Relaxed structures: CuBSe2

In CuBSe2, one Cu atom in 8 was replaced by P or Ru. All runs used one cell of 32 atoms, in which the atoms and the lattice relaxed.

Ru substituting for Cu in CuBSe2 (I-42d), 1 in 8, spin-polarized, relaxed in r2SCAN (VASP):
{"group": "I-4", "cell": {"a": 7.546, "c": 19.083}, "sites": [["B", "4e", 0, 0, 0.2501], ["B", "4f", 0, 0.5, 0.0013], ["B", "8g", 0.2482, 0.7509, 0.8753], ["Cu", "2a", 0, 0, 0], ["Cu", "2c", 0, 0.5, 0.25], ["Cu", "2d", 0, 0.5, 0.75], ["Cu", "8g", 0.2456, 0.7524, 0.6238], ["Ru", "2b", 0, 0, 0.5], ["Se", "8g", 0.0219, 0.7734, 0.8129], ["Se", "8g", 0.0236, 0.2731, 0.0629], ["Se", "8g", 0.024, 0.276, 0.5603], ["Se", "8g", 0.0249, 0.7739, 0.3126]]}

Ru substituting for Cu in CuBSe2 (I-42d), 1 in 8, spin-polarized, relaxed in PBEsol (VASP) (doubtful):
{"group": "I-4", "cell": {"a": 7.474, "c": 19.067}, "sites": [["B", "4e", 0, 0, 0.2501], ["B", "4f", 0, 0.5, 0.0016], ["B", "8g", 0.2481, 0.7502, 0.8753], ["Cu", "2a", 0, 0, 0], ["Cu", "2c", 0, 0.5, 0.25], ["Cu", "2d", 0, 0.5, 0.75], ["Cu", "8g", 0.2461, 0.753, 0.6237], ["Ru", "2b", 0, 0, 0.5], ["Se", "8g", 0.0205, 0.7725, 0.813], ["Se", "8g", 0.0224, 0.2749, 0.5602], ["Se", "8g", 0.0232, 0.2722, 0.0629], ["Se", "8g", 0.0243, 0.7731, 0.3126]]}
